Tetragonal Cu2ScPd from first principles

Cu2ScPd was built from CuZr (Pm-3m) by replacing 50% of the Zr by Pd in an ordered pattern, then replacing Zr by Sc.

GPAW relaxed the cell in PBEsol, with GPAW's PBE PAW data sets, plane waves to 550 eV, Gaussian smearing of 0.1 eV.

Computing times, on virtual CPUs of a shared server
Method | k-points | One run
PBEsol (GPAW) | 9×9×12 | 3.3 min on 2 CPUs
revTPSS (VASP) | 9×9×12 | not given
One run is the wall time to compute the 4-atom cell from scratch, at fixed geometry with those k-points, plus any analysis of its bands, orbitals and charges, which differs between methods.

The cell's proportions changed by 29% as it relaxed. The density of states is a broadened average over interpolated bands, and can be 20% or more from the value at the Fermi level itself. The Fermi velocity is from interpolated bands, which at times puts it 10 to 20% too low.

data_Cu2ScPd
_symmetry_space_group_name_H-M 'P4/mmm'
_symmetry_Int_Tables_number 123
_cell_length_a 3.847
_cell_length_b 3.847
_cell_length_c 3.893
_cell_angle_alpha 90
_cell_angle_beta 90
_cell_angle_gamma 90
loop_
_atom_site_label
_atom_site_fract_x
_atom_site_fract_y
_atom_site_fract_z
Cu1 0 0.5 0
Pd1 0 0 0.5
Sc1 0.5 0.5 0.5

Property | PBEsol
Formation energy (eV/atom) | −0.354
Volume per atom (Å³) | 14.40
Density of states at E_F (states/eV per atom) | 0.84
Mean Fermi velocity (10⁵ m/s) | 3.1

It has no band gap in PBEsol. The machine-learned potential SevenNet-0 has no result, as it relaxes the parent to another structure.